Relaxed structures: FeOBr

One point defect at a time was put into FeOBr: O vacancy; Fe vacancy; Br vacancy. The perfect cell has 24 atoms. Its lattice was held, and the atoms relaxed.

A neutral O vacancy in FeOBr (P2/c), 24-atom cell, spin-polarized, relaxed in rVV10:
23
Lattice="-7.037 0.06 0 0.0683 -7.3708 0 3.4844 3.6554 8.2937" pbc="T T T"
O -3.458 -5.504 0.328
O -3.518 -1.802 0.341
O 0.041 -1.851 0.382
Fe 0.119 -3.645 0.922
Fe -0.095 -0.08 0.922
Fe -3.418 -3.661 0.962
Fe -3.617 0.043 0.982
Br -1.58 -3.873 2.715
Br -5.433 0.244 2.722
Br -5.127 -3.542 2.773
Br -1.875 -0.102 2.767
Br 0.056 -1.838 5.412
Br -3.485 -1.803 5.646
Br -0.036 1.847 5.573
Br -3.547 1.877 5.557
Fe -1.604 -1.818 7.243
Fe 1.701 -1.857 7.296
Fe 1.733 1.806 7.39
Fe -1.798 1.888 7.411
O -1.859 -3.583 7.941
O 1.985 -3.588 7.952
O -1.937 -0.112 7.958
O 1.858 -0.07 7.951

A neutral Fe vacancy in FeOBr (P2/c), 24-atom cell, spin-polarized, relaxed in rVV10:
23
Lattice="-7.037 0.06 0 0.0683 -7.3708 0 3.4844 3.6554 8.2937" pbc="T T T"
O -3.497 -5.642 0.162
O -3.472 -1.669 0.162
O -6.698 -5.4 0.608
O -0.271 -1.91 0.608
Fe 0 0 0.838
Fe 0.034 -3.685 0.943
Fe -3.519 0.03 1.023
Br -1.657 -3.834 2.603
Br -5.311 -3.477 2.603
Br -1.769 -0.009 2.765
Br -5.268 0.069 2.765
Br -0.201 -1.837 5.473
Br 0.201 1.837 5.473
Br -3.68 -1.856 5.658
Br -3.357 1.916 5.658
Fe 1.55 -1.867 7.31
Fe -1.55 1.867 7.31
Fe -1.694 -1.711 7.571
Fe 1.694 1.711 7.571
O 2.028 -0.153 7.824
O -2.028 0.153 7.824
O -1.919 -3.773 7.921
O 1.987 -3.598 7.921

A neutral Br vacancy in FeOBr (P2/c), 24-atom cell, spin-polarized, relaxed in rVV10:
23
Lattice="-7.037 0.06 0 0.0683 -7.3708 0 3.4844 3.6554 8.2937" pbc="T T T"
O -3.496 -1.811 0.174
O -3.463 -5.499 0.331
O 0.057 -5.526 0.433
O 0.018 -1.843 0.492
Fe -3.485 -3.667 0.829
Fe -3.523 0.04 0.83
Fe 0.007 -3.754 1.064
Fe 0.017 0.069 1.063
Br -5.209 -3.643 2.744
Br -1.798 0.02 2.748
Br -1.788 -3.668 2.761
Br -5.221 0.042 2.758
Br -3.504 -1.812 5.511
Br 0.016 -1.846 5.482
Br -3.541 1.873 5.596
Fe -1.767 -1.838 7.307
Fe 1.794 -1.849 7.306
Fe -1.933 1.842 7.542
Fe 1.9 1.843 7.545
O -1.71 -3.667 7.878
O 1.784 -3.692 7.862
O -1.736 0.009 7.852
O 1.752 -0.019 7.883
